Relaxed structures: MgRh2Si

In MgRh2Si, one Mg atom in 8 was replaced by Zn, In or Hg. All runs used one cell of 32 atoms, in which the atoms and the lattice relaxed.

MgRh2Si (P4/mmm), relaxed in PBEsol:
{"group": "P4/mmm", "cell": {"a": 2.905, "c": 6.447}, "sites": [["Mg", "1a", 0, 0, 0], ["Rh", "2h", 0.5, 0.5, 0.2845], ["Si", "1b", 0, 0, 0.5]]}

MgRh2Si (P4/mmm), relaxed in r2SCAN+SOC:
{"group": "P4/mmm", "cell": {"a": 2.926, "c": 6.372}, "sites": [["Mg", "1a", 0, 0, 0], ["Rh", "2h", 0.5, 0.5, 0.2826], ["Si", "1b", 0, 0, 0.5]]}

MgRh2Si (P4/mmm), relaxed in HSE03:
{"group": "P4/mmm", "cell": {"a": 2.922, "c": 6.349}, "sites": [["Mg", "1a", 0, 0, 0], ["Rh", "2h", 0.5, 0.5, 0.2831], ["Si", "1b", 0, 0, 0.5]]}

MgRh2Si (P4/mmm), relaxed in HSE06:
{"group": "P4/mmm", "cell": {"a": 2.949, "c": 6.172}, "sites": [["Mg", "1a", 0, 0, 0], ["Rh", "2h", 0.5, 0.5, 0.2795], ["Si", "1b", 0, 0, 0.5]]}

Zn substituting for Mg in MgRh2Si (P4/mmm), 1 in 8, relaxed in r2SCAN:
{"group": "I4/mmm", "cell": {"a": 8.237, "c": 12.796}, "sites": [["Mg", "2b", 0, 0, 0.5], ["Mg", "4c", 0, 0.5, 0], ["Mg", "8h", 0.2462, 0.2462, 0], ["Rh", "16n", 0, 0.2472, 0.1423], ["Rh", "16n", 0, 0.2511, 0.3598], ["Si", "4d", 0, 0.5, 0.25], ["Si", "4e", 0, 0, 0.2538], ["Si", "8f", 0.25, 0.25, 0.25], ["Zn", "2a", 0, 0, 0]]}

Zn substituting for Mg in MgRh2Si (P4/mmm), 1 in 8, relaxed in PBEsol:
{"group": "I4/mmm", "cell": {"a": 8.183, "c": 12.926}, "sites": [["Mg", "2b", 0, 0, 0.5], ["Mg", "4c", 0, 0.5, 0], ["Mg", "8h", 0.2443, 0.2443, 0], ["Rh", "16n", 0, 0.2466, 0.1445], ["Rh", "16n", 0, 0.2515, 0.3602], ["Si", "4d", 0, 0.5, 0.25], ["Si", "4e", 0, 0, 0.2556], ["Si", "8f", 0.25, 0.25, 0.25], ["Zn", "2a", 0, 0, 0]]}

Zn substituting for Mg in MgRh2Si (P4/mmm), 1 in 8, relaxed in r2SCAN+SOC:
{"group": "I4/mmm", "cell": {"a": 8.244, "c": 12.768}, "sites": [["Mg", "2b", 0, 0, 0.5], ["Mg", "4c", 0, 0.5, 0], ["Mg", "8h", 0.2465, 0.2465, 0], ["Rh", "16n", 0, 0.2472, 0.1419], ["Rh", "16n", 0, 0.2511, 0.3597], ["Si", "4d", 0, 0.5, 0.25], ["Si", "4e", 0, 0, 0.2536], ["Si", "8f", 0.25, 0.25, 0.25], ["Zn", "2a", 0, 0, 0]]}

Zn substituting for Mg in MgRh2Si (P4/mmm), 1 in 8, relaxed in HSE06:
{"group": "I4/mmm", "cell": {"a": 8.245, "c": 12.64}, "sites": [["Mg", "2b", 0, 0, 0.5], ["Mg", "4c", 0, 0.5, 0], ["Mg", "8h", 0.2471, 0.2471, 0], ["Rh", "16n", 0, 0.2478, 0.1417], ["Rh", "16n", 0, 0.2508, 0.3597], ["Si", "4d", 0, 0.5, 0.25], ["Si", "4e", 0, 0, 0.2527], ["Si", "8f", 0.25, 0.25, 0.25], ["Zn", "2a", 0, 0, 0]]}

In substituting for Mg in MgRh2Si (P4/mmm), 1 in 8, relaxed in r2SCAN:
{"group": "I4/mmm", "cell": {"a": 8.221, "c": 13.111}, "sites": [["In", "2a", 0, 0, 0], ["Mg", "2b", 0, 0, 0.5], ["Mg", "4c", 0, 0.5, 0], ["Mg", "8h", 0.2474, 0.2474, 0], ["Rh", "16n", 0, 0.2474, 0.1495], ["Rh", "16n", 0, 0.252, 0.362], ["Si", "4d", 0, 0.5, 0.25], ["Si", "4e", 0, 0, 0.2606], ["Si", "8f", 0.25, 0.25, 0.25]]}

In substituting for Mg in MgRh2Si (P4/mmm), 1 in 8, relaxed in PBEsol:
{"group": "I4/mmm", "cell": {"a": 8.189, "c": 13.129}, "sites": [["In", "2a", 0, 0, 0], ["Mg", "2b", 0, 0, 0.5], ["Mg", "4c", 0, 0.5, 0], ["Mg", "8h", 0.2478, 0.2478, 0], ["Rh", "16n", 0, 0.2472, 0.149], ["Rh", "16n", 0, 0.2521, 0.3612], ["Si", "4d", 0, 0.5, 0.25], ["Si", "4e", 0, 0, 0.26], ["Si", "8f", 0.25, 0.25, 0.25]]}

In substituting for Mg in MgRh2Si (P4/mmm), 1 in 8, relaxed in r2SCAN+SOC:
{"group": "I4/mmm", "cell": {"a": 8.223, "c": 13.104}, "sites": [["In", "2a", 0, 0, 0], ["Mg", "2b", 0, 0, 0.5], ["Mg", "4c", 0, 0.5, 0], ["Mg", "8h", 0.2473, 0.2473, 0], ["Rh", "16n", 0, 0.2473, 0.1495], ["Rh", "16n", 0, 0.252, 0.3621], ["Si", "4d", 0, 0.5, 0.25], ["Si", "4e", 0, 0, 0.2607], ["Si", "8f", 0.25, 0.25, 0.25]]}

In substituting for Mg in MgRh2Si (P4/mmm), 1 in 8, relaxed in HSE06:
{"group": "I4/mmm", "cell": {"a": 8.205, "c": 13.034}, "sites": [["In", "2a", 0, 0, 0], ["Mg", "2b", 0, 0, 0.5], ["Mg", "4c", 0, 0.5, 0], ["Mg", "8h", 0.2469, 0.2469, 0], ["Rh", "16n", 0, 0.2474, 0.1505], ["Rh", "16n", 0, 0.2517, 0.3627], ["Si", "4d", 0, 0.5, 0.25], ["Si", "4e", 0, 0, 0.2608], ["Si", "8f", 0.25, 0.25, 0.25]]}

Hg substituting for Mg in MgRh2Si (P4/mmm), 1 in 8, relaxed in r2SCAN (doubtful):
{"group": "I4/mmm", "cell": {"a": 8.208, "c": 13.168}, "sites": [["Hg", "2a", 0, 0, 0], ["Mg", "2b", 0, 0, 0.5], ["Mg", "4c", 0, 0.5, 0], ["Mg", "8h", 0.2433, 0.2433, 0], ["Rh", "16n", 0, 0.2479, 0.1518], ["Rh", "16n", 0, 0.2519, 0.3634], ["Si", "4d", 0, 0.5, 0.25], ["Si", "4e", 0, 0, 0.2627], ["Si", "8f", 0.25, 0.25, 0.25]]}

Hg substituting for Mg in MgRh2Si (P4/mmm), 1 in 8, relaxed in PBEsol:
{"group": "I4/mmm", "cell": {"a": 8.18, "c": 13.162}, "sites": [["Hg", "2a", 0, 0, 0], ["Mg", "2b", 0, 0, 0.5], ["Mg", "4c", 0, 0.5, 0], ["Mg", "8h", 0.2437, 0.2437, 0], ["Rh", "16n", 0, 0.2477, 0.1509], ["Rh", "16n", 0, 0.252, 0.3626], ["Si", "4d", 0, 0.5, 0.25], ["Si", "4e", 0, 0, 0.2617], ["Si", "8f", 0.25, 0.25, 0.25]]}

Hg substituting for Mg in MgRh2Si (P4/mmm), 1 in 8, relaxed in r2SCAN+SOC:
{"group": "I4/mmm", "cell": {"a": 8.204, "c": 13.175}, "sites": [["Hg", "2a", 0, 0, 0], ["Mg", "2b", 0, 0, 0.5], ["Mg", "4c", 0, 0.5, 0], ["Mg", "8h", 0.2428, 0.2428, 0], ["Rh", "16n", 0, 0.2477, 0.1519], ["Rh", "16n", 0, 0.2521, 0.3635], ["Si", "4d", 0, 0.5, 0.25], ["Si", "4e", 0, 0, 0.2631], ["Si", "8f", 0.25, 0.25, 0.25]]}

Hg substituting for Mg in MgRh2Si (P4/mmm), 1 in 8, relaxed in HSE03:
{"group": "I4/mmm", "cell": {"a": 8.2, "c": 13.102}, "sites": [["Hg", "2a", 0, 0, 0], ["Mg", "2b", 0, 0, 0.5], ["Mg", "4c", 0, 0.5, 0], ["Mg", "8h", 0.2428, 0.2428, 0], ["Rh", "16n", 0, 0.2483, 0.153], ["Rh", "16n", 0, 0.2515, 0.3642], ["Si", "4d", 0, 0.5, 0.25], ["Si", "4e", 0, 0, 0.2628], ["Si", "8f", 0.25, 0.25, 0.25]]}

Hg substituting for Mg in MgRh2Si (P4/mmm), 1 in 8, relaxed in HSE06:
{"group": "I4/mmm", "cell": {"a": 8.198, "c": 13.081}, "sites": [["Hg", "2a", 0, 0, 0], ["Mg", "2b", 0, 0, 0.5], ["Mg", "4c", 0, 0.5, 0], ["Mg", "8h", 0.2425, 0.2425, 0], ["Rh", "16n", 0, 0.2481, 0.1533], ["Rh", "16n", 0, 0.2516, 0.3646], ["Si", "4d", 0, 0.5, 0.25], ["Si", "4e", 0, 0, 0.2632], ["Si", "8f", 0.25, 0.25, 0.25]]}
